Relaxed structures: PtPdGeSi

Films of PtPdGeSi with (010) faces were cut to different thicknesses. Each has the bulk's composition, and bare surfaces. Indices refer to the conventional cell of the ordered crystal (P21/m). The in-plane lattice was held at the bulk's, and all atoms relaxed.

The (010) surface of PtPdGeSi (P21/m), 3.6 Å film, relaxed in PBE:
8
Lattice="6.1726 0 0 -0.0348 5.7436 0 0 0 14.8067" pbc="T T F"
Ge -0.007 1.403 5.927
Si 3.059 4.348 6.266
Pt 4.667 0.002 7.409
Pd 1.516 2.871 7.41
Pd 4.622 2.873 7.397
Pt 1.471 5.742 7.398
Si 3.078 1.395 8.541
Ge 6.145 4.341 8.88

The (010) surface of PtPdGeSi (P21/m), 5.4 Å film, relaxed in PBE:
12
Lattice="6.1726 0 0 -0.0348 5.7436 0 0 0 16.6134" pbc="T T F"
Ge 5.771 1.809 6.493
Pd 1.943 2.811 6.66
Si 3.397 4.709 6.679
Pt 1.26 5.714 6.72
Pt 4.889 0.034 8.307
Si 2.631 1.124 8.307
Pd 4.261 2.905 8.307
Ge 0.44 3.942 8.307
Si 3.397 4.709 9.934
Pt 1.26 5.714 9.894
Pd 1.943 2.811 9.953
Ge 5.771 1.809 10.12

The (010) surface of PtPdGeSi (P21/m), 7.2 Å film, relaxed in PBE:
16
Lattice="6.1726 0 0 -0.0348 5.7436 0 0 0 18.4201" pbc="T T F"
Ge 5.699 1.855 6.4
Pd 1.889 2.794 6.71
Si 3.327 4.697 6.651
Pt 1.203 5.731 6.753
Pt 4.83 0.029 8.178
Pd 4.209 2.901 8.325
Ge 0.409 3.966 8.314
Si 2.575 1.074 8.36
Ge 5.729 1.778 10.106
Pd 1.929 2.843 10.095
Si 3.563 4.669 10.06
Pt 1.308 5.714 10.242
Pt 4.935 0.013 11.667
Pd 4.248 2.95 11.71
Si 2.811 1.047 11.769
Ge 0.439 3.888 12.02
